Crystal record: Ga2Pb (P-3m1)

This crystal was built from Al2Pb (P-3m1; itself made from Al by substitution) by replacing Al by Ga.

Method
We optimised the atoms and lattice with plane-wave r2SCAN in VASP, keeping the symmetry. For comparison we relaxed it with PBEsol (Quantum ESPRESSO) and LAK (VASP).

Computing times, on virtual CPUs of a shared Intel Xeon server
Method | k-points | One run
r2SCAN (VASP) | 14×14×5 | not given
r2SCAN (GPAW) | 14×14×5 | 1.8 min on 2 CPUs
PBEsol (Quantum ESPRESSO) | 14×14×5 | not given
LAK (VASP) | 14×14×5 | not given
One run is the wall time to compute the 3-atom cell from scratch, at fixed geometry with those k-points, plus any analysis of its bands, orbitals and charges, which differs between methods.

The cell's proportions changed by 25% as it relaxed. A machine-learned potential finds that this structure, once disturbed, distorts and gains at least 33 meV per atom. The Fermi velocity is from interpolated bands, which at times puts it 10 to 20% too low. The density of states is a broadened average over interpolated bands, and can be 20% or more from the value at the Fermi level itself.

Structure
data_Ga2Pb
_symmetry_space_group_name_H-M 'P-3m1'
_symmetry_Int_Tables_number 164
_cell_length_a 3.615
_cell_length_b 3.615
_cell_length_c 6.27
_cell_angle_alpha 90
_cell_angle_beta 90
_cell_angle_gamma 120
loop_
_atom_site_label
_atom_site_fract_x
_atom_site_fract_y
_atom_site_fract_z
Ga1 0.6667 0.3333 0.3644
Pb1 0 0 0

Properties
Property | Method and value
Formation energy (eV/atom) | r2SCAN gives 0.151, PBEsol gives 0.099, LAK gives 0.185
Volume per atom (Å³) | r2SCAN gives 23.65, PBEsol gives 22.81, LAK gives 26.09
Density of states at E_F (states/eV per atom) | r2SCAN gives 0.40, PBEsol gives 0.39, LAK gives 0.41
Mean Fermi velocity (10⁵ m/s) | r2SCAN gives 12.8, PBEsol gives 13.1, LAK gives 12.2

It has no band gap in r2SCAN, and the states at the Fermi level are mainly Ga p and Pb p. The machine-learned potential PET-MAD-S 1.6 has no result, as it relaxes the crystal to another structure.

Stability
In r2SCAN it is unstable against its elements.